Relaxed structures: HfZrTaS6

Sheets with different numbers of layers were taken from layered HfZrTaS6, stacked as in the bulk. Each sheet stands free in vacuum, and its atoms and in-plane lattice relaxed.

A sheet of HfZrTaS6 (Cm), 1 layer, relaxed in PBE+D3(BJ) (GPAW):
9
Lattice="9.3381 -0.0017 0 -0.662 3.4549 0 0 0 16.0194" pbc="T T F"
S 3.936 0.754 6.54
S 0.753 1.935 6.502
S 6.659 3.067 6.502
Zr 0.019 0.004 8.013
Hf 5.993 1.148 8.006
Ta 2.66 2.301 8.017
S 2.077 0.398 9.502
S 7.995 1.532 9.521
S 4.613 2.675 9.502

A sheet of HfZrTaS6 (Cm), 2 layers, relaxed in PBE+D3(BJ) (GPAW):
18
Lattice="9.3216 -0.0012 0 -0.6606 3.4478 0 0 0 21.7694" pbc="T T F"
S 3.925 0.752 6.528
S 0.757 1.932 6.488
S 6.649 3.061 6.484
Zr 0.021 0.004 7.998
Hf 5.978 1.145 7.986
Ta 2.657 2.296 8.017
S 2.066 0.396 9.497
S 7.977 1.528 9.501
S 4.607 2.67 9.489
S 3.969 0.76 12.274
S 0.597 1.902 12.293
S 6.73 3.077 12.264
Zr 6.002 1.15 13.78
Hf 2.639 2.293 13.777
Ta 8.636 3.442 13.764
S 1.918 0.367 15.268
S 8.057 1.544 15.26
S 4.64 2.676 15.29
